Relaxed structures from a DFT study of In on Cu's site in Cu2O (Pn-3m)

They can include metastable forms and reference structures, such as a clean host or a free molecule. Learned potentials proposed many of the starting structures, and made any amorphous part.

A periodic cell (Cu35InO18, charge +2), relaxed in DD-RSH-CAM:
54
Lattice="0 -4.2466 -8.4931 -8.4931 0 4.2466 -4.2466 8.4931 0" pbc="T T T"
O -3.216 1.119 -7.497
Cu -4.237 2.197 -6.454
Cu -4.196 -2.13 -6.433
Cu -2.161 0.056 -6.407
Cu -6.31 4.242 -6.446
O -5.237 -1.041 -5.391
O -5.254 3.24 -5.373
O -1.121 -1.023 -5.341
O -9.579 3.246 -5.265
Cu -2.13 -2.107 -4.26
Cu -4.24 0.048 -4.309
Cu -10.663 2.206 -4.251
Cu -6.324 2.173 -4.298
Cu -4.186 4.253 -4.25
In -8.494 -4.241 -4.244
Cu -6.224 -2.02 -4.196
Cu -8.453 0.006 -4.231
Cu -8.465 4.276 -4.214
O -7.383 1.107 -3.231
O -3.241 1.119 -3.212
O -7.386 5.319 -3.163
O -7.286 -3.078 -3.087
Cu -2.254 -0.069 -2.225
Cu -6.363 0.028 -2.15
Cu -4.313 6.261 -2.202
Cu -4.24 -2.125 -2.129
Cu -8.41 -2.015 -2.051
Cu -8.437 2.107 -2.123
Cu -4.295 2.139 -2.122
Cu -6.364 4.219 -2.103
Cu -10.475 4.309 -2.024
O -5.44 7.319 -1.165
O -5.34 -1.075 -1.095
O -9.492 3.124 -1.031
O -5.348 3.142 -1.016
Cu -6.507 6.266 -0.056
Cu -8.544 -0.005 0
Cu -4.269 -0.03 -0.038
Cu -2.074 2.042 0.005
Cu -10.614 2.122 0.002
Cu -4.28 4.243 -0.014
Cu -10.595 6.352 0.004
Cu -6.41 2.079 0.051
Cu -8.494 4.2 0.062
O -3.161 1.003 1.017
O -7.483 1.012 1.124
O -11.603 5.269 1.086
O -7.5 5.295 1.141
Cu -6.369 4.25 2.122
Cu -6.429 0.008 2.197
Cu -8.498 2.053 2.208
Cu -10.568 4.193 2.16
Cu -8.543 6.381 2.183
O -9.518 3.13 3.254

A periodic cell (Cu35InO18, charge +1, net moment 1 μB), relaxed in DD-RSH-CAM:
54
Lattice="0 -4.2466 -8.4931 -8.4931 0 4.2466 -4.2466 8.4931 0" pbc="T T T"
O -3.184 1.109 -7.481
Cu -4.215 -2.13 -6.414
Cu -2.162 0.036 -6.398
Cu -4.22 2.182 -6.42
Cu -6.312 4.246 -6.39
O -5.248 -1.027 -5.395
O -1.135 -1.041 -5.333
O -9.544 3.238 -5.301
O -5.246 3.218 -5.319
Cu -2.153 -2.119 -4.251
Cu -8.467 0.013 -4.254
Cu -4.246 0.067 -4.321
Cu -10.629 2.202 -4.258
Cu -6.318 2.154 -4.273
In -8.471 -4.231 -4.245
Cu -6.201 -1.992 -4.163
Cu -2.122 2.112 -4.243
Cu -4.166 4.243 -4.233
Cu -8.45 4.26 -4.233
O -7.397 1.098 -3.231
O -3.245 1.118 -3.205
O -7.404 5.302 -3.153
O -7.188 -2.975 -2.981
Cu -2.266 -0.092 -2.241
Cu -6.351 0.04 -2.151
Cu -4.324 6.249 -2.228
Cu -4.239 -2.115 -2.118
Cu -8.454 2.099 -2.138
Cu -4.273 2.143 -2.104
Cu -6.367 4.219 -2.093
Cu -8.383 -1.995 -2.016
Cu -10.448 4.337 -1.996
O -5.502 7.242 -1.255
O -5.314 -1.036 -1.081
O -9.493 3.108 -1.032
O -5.324 3.155 -1.016
Cu -6.509 6.258 -0.091
Cu -8.553 0 -0.015
Cu -4.259 0.002 -0.003
Cu -2.063 2.044 0.014
Cu -6.404 2.095 0.023
Cu -4.245 4.24 -0.002
Cu -10.566 6.377 0.01
Cu -8.488 4.181 0.061
O -7.465 1.019 1.071
O -3.16 1.03 1.057
O -11.586 5.287 1.081
O -7.49 5.295 1.116
Cu -10.558 4.213 2.146
Cu -6.372 4.256 2.108
Cu -6.404 0.012 2.16
Cu -8.492 2.08 2.155
Cu -8.508 6.393 2.156
O -9.532 3.143 3.228

A periodic cell (Cu35InO18), relaxed in DD-RSH-CAM:
54
Lattice="0 -4.2466 -8.4931 -8.4931 0 4.2466 -4.2466 8.4931 0" pbc="T T T"
O -3.215 1.082 -7.4
Cu -2.135 0.014 -6.366
Cu -4.295 2.137 -6.359
Cu -4.342 -2.025 -6.34
Cu -6.506 4.281 -6.294
O -1.063 -1.055 -5.33
O -5.346 -0.903 -5.323
O -9.651 3.216 -5.302
O -5.376 3.192 -5.316
Cu -2.118 -2.154 -4.299
Cu -8.53 4.238 -4.267
Cu -4.221 4.199 -4.316
Cu -6.233 -1.996 -4.162
Cu -8.518 0.019 -4.221
Cu -4.263 0.096 -4.242
Cu -10.676 2.146 -4.228
Cu -6.401 2.132 -4.237
Cu -2.116 2.087 -4.193
O -7.416 1.042 -3.178
O -7.416 5.264 -3.239
O -3.205 1.085 -3.129
O -7.13 -3.055 -2.995
Cu -2.188 -0.167 -2.259
Cu -4.223 6.178 -2.335
Cu -4.197 -2.132 -2.17
Cu -6.371 4.208 -2.155
Cu -6.317 0.025 -2.117
Cu -8.457 2.068 -2.093
Cu -4.262 2.136 -2.07
Cu -8.312 -2.029 -2.019
Cu -10.423 4.251 -2.015
O -5.399 7.118 -1.347
O -5.21 -1.022 -1.098
O -9.484 3.078 -0.984
O -5.331 3.19 -1.027
Cu -6.454 6.233 -0.146
Cu -10.504 6.378 -0.067
Cu -8.522 0.015 -0.002
Cu -4.267 0.057 0.028
Cu -6.411 2.143 0.029
Cu -8.489 4.215 0.049
Cu -4.266 4.261 0.022
In -0.272 0.141 0.094
Cu -2.262 2.23 0.063
O -11.544 5.225 0.903
O -7.502 1.1 1.079
O -3.304 1.134 1.139
O -7.516 5.378 1.073
Cu -6.452 0.036 2.135
Cu -10.586 4.237 2.098
Cu -6.443 4.351 2.125
Cu -8.573 6.433 2.128
Cu -8.547 2.166 2.154
O -9.602 3.216 3.24

A periodic cell (Cu35InO18), relaxed in HSE06:
54
Lattice="0 -4.2466 -8.4931 -8.4931 0 4.2466 -4.2466 8.4931 0" pbc="T T T"
O -3.196 1.1 -7.455
Cu -4.253 -2.078 -6.381
Cu -6.408 0.027 -6.354
Cu -2.156 0.032 -6.391
Cu -4.268 2.148 -6.405
Cu -6.394 4.28 -6.358
O -5.303 -1.009 -5.346
O -1.147 -1.034 -5.303
O -9.618 3.239 -5.33
O -5.33 3.19 -5.337
Cu -2.177 -2.148 -4.272
Cu -8.496 0.02 -4.266
Cu -4.261 0.057 -4.279
Cu -6.369 2.119 -4.274
Cu -10.644 2.167 -4.262
Cu -8.508 4.239 -4.277
Cu -4.225 4.226 -4.302
Cu -6.202 -1.997 -4.102
O -7.382 1.022 -3.214
O -3.219 1.107 -3.197
O -7.441 5.254 -3.207
O -7.116 -2.952 -2.859
Cu -2.264 -0.144 -2.262
Cu -4.33 6.21 -2.304
Cu -6.372 4.198 -2.157
Cu -6.297 0.027 -2.114
Cu -8.417 2.053 -2.126
Cu -4.259 2.152 -2.121
Cu -8.453 6.368 -2.138
Cu -8.368 -1.991 -1.956
Cu -10.411 4.295 -1.965
O -5.535 7.131 -1.322
O -5.211 -1.01 -1.057
O -9.448 3.065 -1.026
O -5.307 3.195 -1.049
Cu -6.512 6.224 -0.094
Cu -8.541 0.017 -0.022
Cu -4.216 0.076 0.015
In -0.073 0.131 -0.028
Cu -10.585 2.085 0.005
Cu -6.379 2.133 -0.012
Cu -2.154 2.22 -0.001
Cu -4.236 4.265 -0.015
Cu -10.534 6.414 -0.024
Cu -8.472 4.171 0.062
O -11.607 5.292 0.942
O -7.473 1.088 1.02
O -3.172 1.132 1.078
O -7.508 5.308 1.129
Cu -6.409 0.042 2.081
Cu -8.515 2.173 2.082
Cu -10.608 4.273 2.076
Cu -8.552 6.407 2.145
O -9.568 3.235 3.159
